Relaxed structures: YCuP2Se6

In YCuP2Se6, every Se atom was replaced by S or Te. Each began in the structure of YCuP2Se6, and the atoms and the lattice relaxed within its symmetry.

YCuP2S6 (P-31c), unstable to distortion according to a learned potential, relaxed in rev-vdW-DF2 (VASP):
{"group": "P-31c", "cell": {"a": 6.159, "c": 12.95}, "sites": [["Cu", "2c", "1/3", "2/3", 0.25], ["P", "4f", "1/3", "2/3", 0.6635], ["S", "12i", 0.0039, 0.3569, 0.6217], ["Y", "2a", 0, 0, 0.25]]}

YCuP2Te6 (P-31c), unstable to distortion according to a learned potential, relaxed in rev-vdW-DF2 (VASP):
{"group": "P-31c", "cell": {"a": 7.019, "c": 14.074}, "sites": [["Cu", "2c", "1/3", "2/3", 0.25], ["P", "4f", "1/3", "2/3", 0.6685], ["Te", "12i", 0.0181, 0.3577, 0.1189], ["Y", "2a", 0, 0, 0.25]]}

YCuP2Te6 (P-31c), held on the lattice of YCuP2Se6, relaxed in r2SCAN+D3(BJ) (VASP):
{"group": "P-31c", "cell": {"a": 6.462, "c": 13.49}, "sites": [["Cu", "2c", "1/3", "2/3", 0.25], ["P", "4f", "1/3", "2/3", 0.6665], ["Te", "12i", 0.0301, 0.356, 0.1072], ["Y", "2a", 0, 0, 0.25]]}

YCuP2Te6 (P-31c), held on the lattice of YCuP2Se6, relaxed in rev-vdW-DF2 (VASP):
{"group": "P-31c", "cell": {"a": 6.482, "c": 13.433}, "sites": [["Cu", "2c", "1/3", "2/3", 0.25], ["P", "4f", "1/3", "2/3", 0.6651], ["Te", "12i", 0.0374, 0.3556, 0.1044], ["Y", "2a", 0, 0, 0.25]]}
